Relaxed structures: UMo6S8

Biaxial strain was applied to UMo6S8 in the (10-10) plane. Positive strain is tensile. Indices refer to the conventional cell of the ordered crystal (R-3). The atoms and the rest of the lattice relaxed, so that the only stress is the imposed one.

UMo6S8 (R-3), +1% biaxial strain in the (10-10) plane, spin-polarized, relaxed in PBEsol:
{"group": "P-1", "cell": {"a": 6.363, "b": 6.399, "c": 6.401, "alpha": 88.87, "beta": 87.65, "gamma": 87.62}, "sites": [["Mo", "2i", 0.2197, 0.5633, 0.4231], ["Mo", "2i", 0.4221, 0.2206, 0.5627], ["Mo", "2i", 0.4346, 0.5804, 0.7802], ["S", "2i", 0.1258, 0.3702, 0.7619], ["S", "2i", 0.2373, 0.875, 0.633], ["S", "2i", 0.2424, 0.2393, 0.2407], ["S", "2i", 0.3672, 0.7587, 0.1302], ["U", "1a", 0, 0, 0]]}

UMo6S8 (R-3), +2% biaxial strain in the (10-10) plane, spin-polarized, relaxed in PBEsol:
{"group": "P-1", "cell": {"a": 6.365, "b": 6.436, "c": 6.442, "alpha": 89.3, "beta": 86.94, "gamma": 86.84}, "sites": [["Mo", "2i", 0.2201, 0.5635, 0.4252], ["Mo", "2i", 0.4234, 0.2219, 0.5623], ["Mo", "2i", 0.4324, 0.5816, 0.7797], ["S", "2i", 0.1247, 0.3729, 0.7621], ["S", "2i", 0.236, 0.877, 0.6337], ["S", "2i", 0.2456, 0.2393, 0.2422], ["S", "2i", 0.3666, 0.756, 0.133], ["U", "1a", 0, 0, 0]]}

UMo6S8 (R-3), +3% biaxial strain in the (10-10) plane, spin-polarized, relaxed in PBEsol:
{"group": "P-1", "cell": {"a": 6.37, "b": 6.473, "c": 6.485, "alpha": 89.71, "beta": 86.28, "gamma": 86.06}, "sites": [["Mo", "2i", 0.2204, 0.5637, 0.4271], ["Mo", "2i", 0.4249, 0.2233, 0.562], ["Mo", "2i", 0.4302, 0.5829, 0.779], ["S", "2i", 0.1237, 0.3755, 0.762], ["S", "2i", 0.2346, 0.8789, 0.6344], ["S", "2i", 0.2491, 0.2394, 0.2438], ["S", "2i", 0.3658, 0.7533, 0.1356], ["U", "1a", 0, 0, 0]]}

UMo6S8 (R-3), +3% biaxial strain in the (10-10) plane, other dimensions held, spin-polarized, relaxed in PBEsol:
{"group": "P-1", "cell": {"a": 6.43, "b": 6.523, "c": 6.523, "alpha": 88.94, "beta": 87.29, "gamma": 87.29}, "sites": [["Mo", "2i", 0.2227, 0.4257, 0.5626], ["Mo", "2i", 0.4241, 0.562, 0.2247], ["Mo", "2i", 0.4339, 0.7765, 0.5791], ["S", "2i", 0.1266, 0.7567, 0.3706], ["S", "2i", 0.241, 0.6342, 0.8737], ["S", "2i", 0.2457, 0.2443, 0.2422], ["S", "2i", 0.3664, 0.1329, 0.752], ["U", "1a", 0, 0, 0]]}
